Relaxed structures: SrCu2Sb2

One point defect at a time was put into SrCu2Sb2: Cu vacancy (5-fold site); Sr vacancy. The perfect cell has 30 atoms. Its lattice was held, and the atoms relaxed.

A neutral Cu vacancy (5-fold site) in SrCu2Sb2 (P4/nmm), 30-atom cell, relaxed in r2SCAN:
{"group": "Cmm2", "cell": {"a": 6.457, "b": 19.37, "c": 10.756}, "sites": [["Cu", "2b", 0, 0.5, 0.365], ["Cu", "4c", 0.25, 0.25, 0.0004], ["Cu", "4e", 0, 0.1663, 0.3687], ["Cu", "4e", 0, 0.3338, 0.6326], ["Cu", "8f", 0.2398, 0.0818, 0.9994], ["Sb", "2a", 0, 0, 0.8631], ["Sb", "2b", 0, 0.5, 0.126], ["Sb", "4c", 0.25, 0.25, 0.4995], ["Sb", "4e", 0, 0.1673, 0.1299], ["Sb", "4e", 0, 0.3341, 0.8729], ["Sb", "8f", 0.2498, 0.0817, 0.5018], ["Sr", "2a", 0, 0, 0.2368], ["Sr", "2b", 0, 0.5, 0.7616], ["Sr", "4e", 0, 0.1665, 0.7606], ["Sr", "4e", 0, 0.3346, 0.2401]]}

A neutral Sr vacancy in SrCu2Sb2 (P4/nmm), 30-atom cell, relaxed in r2SCAN:
{"group": "Cmm2", "cell": {"a": 6.457, "b": 19.37, "c": 10.756}, "sites": [["Cu", "2a", 0, 0, 0.6314], ["Cu", "2b", 0, 0.5, 0.3672], ["Cu", "4c", 0.25, 0.25, 0.0026], ["Cu", "4e", 0, 0.1681, 0.368], ["Cu", "4e", 0, 0.3359, 0.6323], ["Cu", "8f", 0.2489, 0.0809, 0.0016], ["Sb", "2a", 0, 0, 0.8703], ["Sb", "2b", 0, 0.5, 0.1303], ["Sb", "4c", 0.25, 0.25, 0.5024], ["Sb", "4e", 0, 0.1644, 0.1293], ["Sb", "4e", 0, 0.3338, 0.8726], ["Sb", "8f", 0.2482, 0.0827, 0.4961], ["Sr", "2b", 0, 0.5, 0.7598], ["Sr", "4e", 0, 0.1663, 0.7626], ["Sr", "4e", 0, 0.3346, 0.2374]]}

A neutral Sr vacancy in SrCu2Sb2 (P4/nmm), 30-atom cell, relaxed in PBEsol:
{"group": "Cmm2", "cell": {"a": 6.392, "b": 19.176, "c": 10.642}, "sites": [["Cu", "2a", 0, 0, 0.6329], ["Cu", "2b", 0, 0.5, 0.3676], ["Cu", "4c", 0.25, 0.25, 0.0029], ["Cu", "4e", 0, 0.1683, 0.3672], ["Cu", "4e", 0, 0.3359, 0.6327], ["Cu", "8f", 0.2471, 0.4186, 0.0007], ["Sb", "2a", 0, 0, 0.8721], ["Sb", "2b", 0, 0.5, 0.131], ["Sb", "4c", 0.25, 0.25, 0.5027], ["Sb", "4e", 0, 0.1637, 0.1285], ["Sb", "4e", 0, 0.3333, 0.8725], ["Sb", "8f", 0.248, 0.0829, 0.4963], ["Sr", "2b", 0, 0.5, 0.7592], ["Sr", "4e", 0, 0.1661, 0.7626], ["Sr", "4e", 0, 0.3341, 0.2377]]}
